Relaxed structures: Li2MnO3

Biaxial strain was applied to Li2MnO3 in the (001) plane. Positive strain is tensile. The atoms and the rest of the lattice relaxed, so that the only stress is the imposed one.

Li2MnO3 (C2/m), -3% biaxial strain in the (001) plane, spin-polarized, relaxed in LDA (VASP):
{"group": "C2/m", "cell": {"a": 4.688, "b": 8.105, "c": 4.949, "beta": 108.5}, "sites": [["Li", "2b", 0, 0.5, 0], ["Li", "2c", 0, 0, 0.5], ["Li", "4h", 0, 0.3396, 0.5], ["Mn", "4g", 0, 0.1671, 0], ["O", "4i", 0.2271, 0, 0.2303], ["O", "8j", 0.2481, 0.1751, 0.771]]}

Li2MnO3 (C2/m), -1.5% biaxial strain in the (001) plane, spin-polarized, relaxed in LDA (VASP):
{"group": "C2/m", "cell": {"a": 4.76, "b": 8.231, "c": 4.926, "beta": 108.95}, "sites": [["Li", "2b", 0, 0.5, 0], ["Li", "2c", 0, 0, 0.5], ["Li", "4h", 0, 0.3398, 0.5], ["Mn", "4g", 0, 0.1671, 0], ["O", "4i", 0.224, 0, 0.2298], ["O", "8j", 0.2469, 0.1766, 0.7724]]}

Li2MnO3 (C2/m), +1.5% biaxial strain in the (001) plane, spin-polarized, relaxed in LDA (VASP):
{"group": "C2/m", "cell": {"a": 4.905, "b": 8.481, "c": 4.886, "beta": 109.89}, "sites": [["Li", "2b", 0, 0.5, 0], ["Li", "2c", 0, 0, 0.5], ["Li", "4h", 0, 0.3399, 0.5], ["Mn", "4g", 0, 0.1671, 0], ["O", "4i", 0.2182, 0, 0.2287], ["O", "8j", 0.2445, 0.1795, 0.7752]]}

Li2MnO3 (C2/m), +3% biaxial strain in the (001) plane, spin-polarized, relaxed in LDA (VASP):
{"group": "C2/m", "cell": {"a": 4.978, "b": 8.607, "c": 4.867, "beta": 110.36}, "sites": [["Li", "2b", 0, 0.5, 0], ["Li", "2c", 0, 0, 0.5], ["Li", "4h", 0, 0.3398, 0.5], ["Mn", "4g", 0, 0.1672, 0], ["O", "4i", 0.2154, 0, 0.2282], ["O", "8j", 0.2434, 0.1809, 0.7766]]}

Li2MnO3 (C2/m), +3% biaxial strain in the (001) plane, other dimensions held, spin-polarized, relaxed in LDA (VASP):
{"group": "C2/m", "cell": {"a": 4.978, "b": 8.607, "c": 4.922, "beta": 109.96}, "sites": [["Li", "2b", 0, 0.5, 0], ["Li", "2c", 0, 0, 0.5], ["Li", "4h", 0, 0.3388, 0.5], ["Mn", "4g", 0, 0.1671, 0], ["O", "4i", 0.2137, 0, 0.2264], ["O", "8j", 0.2441, 0.1812, 0.7781]]}
